Relaxed structures: Mg2Zn3O5

The amount of N in Mg2Zn3O5 was varied, by putting it in place of one O atom (site 4 of 5) in cells of 30 and 10 atoms. In each cell the atoms and the lattice relaxed.

N substituting for O (site 4 of 5) in Mg2Zn3O5 (R3m), 6.67% N, spin-polarized, relaxed in PBE (VASP):
30
Lattice="4.9437 -2.8176 -0.0244 0 -5.6352 -0.0488 0 1.7637 -13.3367" pbc="T T T"
Zn 3.294 -3.893 -13.377
Zn 0.002 1.742 -13.328
O 0.004 -3.896 -11.375
O 3.291 -3.896 -11.375
O 1.648 -1.095 -11.4
Zn 1.648 -4.892 -10.672
Zn 0.007 -2.007 -10.68
Zn 3.289 -2.007 -10.68
N 1.648 -4.733 -8.743
O 0.039 -1.902 -8.67
O 3.257 -1.902 -8.67
Mg 3.362 -5.656 -8.077
Mg 4.878 -2.838 -8.052
Mg 1.648 -2.816 -7.976
O 3.305 -5.667 -6.069
O 1.648 -2.836 -5.996
O 4.935 -2.849 -6.045
Mg 0.001 -3.786 -5.382
Mg 3.295 -3.786 -5.382
Mg 1.648 -0.95 -5.363
O 4.943 -6.603 -3.417
O 3.297 -3.785 -3.392
O 1.648 -0.963 -3.371
Zn 1.648 -4.718 -2.713
Zn 0 -1.899 -2.69
Zn 3.295 -1.899 -2.69
O 1.648 -4.732 -0.716
O 4.938 -4.721 -0.713
O 3.301 -1.903 -0.689
Zn 1.648 -2.842 -0.053

N substituting for O (site 4 of 5) in Mg2Zn3O5 (R3m), 20% N, spin-polarized, relaxed in PBE (VASP):
10
Lattice="1.6312 -2.8253 0 3.2624 0 0 -1.6312 0.9418 13.5963" pbc="T T T"
O 0 0 1.96
Zn 1.631 -0.942 2.732
N 1.631 -0.942 4.682
Mg 3.262 -1.884 5.542
O 3.262 -1.884 7.529
Mg 0 0 8.201
O 0 0 10.182
Zn 1.631 -0.942 10.891
O 1.631 -0.942 12.879
Zn 3.262 -1.884 13.58
